Triclinic Ag2HPS4 from first principles

The starting structure is a calculated one from the Alexandria database (agm004786607).

How was it computed?
VASP relaxed the cell in r2SCAN, with PBE PAW potentials (H, P, S, Ag), a 520 eV cutoff, Gaussian smearing of 0.02 eV. That geometry also served for the hybrid HSE06 (Quantum ESPRESSO). A copy was also relaxed with PBEsol (GPAW).

Computing times, on virtual CPUs of a shared Intel Xeon server
Method | k-points | One run
r2SCAN (VASP) | 5×5×5 | not given
PBEsol (GPAW) | 5×5×5 | 2.6 min on 2 CPUs
r2SCAN+D3(BJ) (GPAW) | 5×5×5 | 3.6 min on 6 CPUs
OFR2 (VASP) | 5×5×5 | not given
HSE06 (Quantum ESPRESSO) | 3×3×3 | not given
HSE12s (VASP) | 3×3×3 | not given
One run is the wall time to compute the 8-atom cell from scratch, at fixed geometry with those k-points, plus any analysis of its bands, orbitals and charges, which differs between methods.

The HSE06 k-mesh misses a band edge, which was reached by a step of 0.14 eV along the r2SCAN bands. The formation energy's elemental references include orthorhombic P and the S8 molecule.

Where are the atoms?
Triclinic, P1 (No. 1), with a = 5.567 Å, b = 5.618 Å, c = 6.273 Å, α = 113.2°, β = 113.9°, γ = 93.8°
H (0.558, 0.461, 0.806)
P (0.729, 0.237, 0.454)
S (0.074, 0.225, 0.730), (0.430, 0.887, 0.238), (0.598, 0.564, 0.657), (0.794, 0.347, 0.206)
Ag (0.003, 0.990, 0.991), (0.135, 0.796, 0.442)

P has 4 S at 2.03 to 2.15 Å.

What does the calculation predict?
Property | r2SCAN | HSE06 | PBEsol
Band gap (eV) | 2.25 | 2.96 | 1.73
Formation energy (eV/atom) | −0.251 | n/a | −0.190
Volume per atom (Å³) | 19.84 | n/a | 18.79
Bulk modulus (GPa) | 28 | n/a | 32
Harmonic-mean hole mass (m_e) | 1.26 | n/a | 1.20
Shear modulus (GPa) | 11 | n/a | 10

In r2SCAN the valence edge is mainly S p and Ag d.

What is known of its stability?
At 0 K, PBEsol finds no imaginary vibration at the zone centre, though the machine-learned potential PET-OMat-S finds a vibration that is very soft or unstable.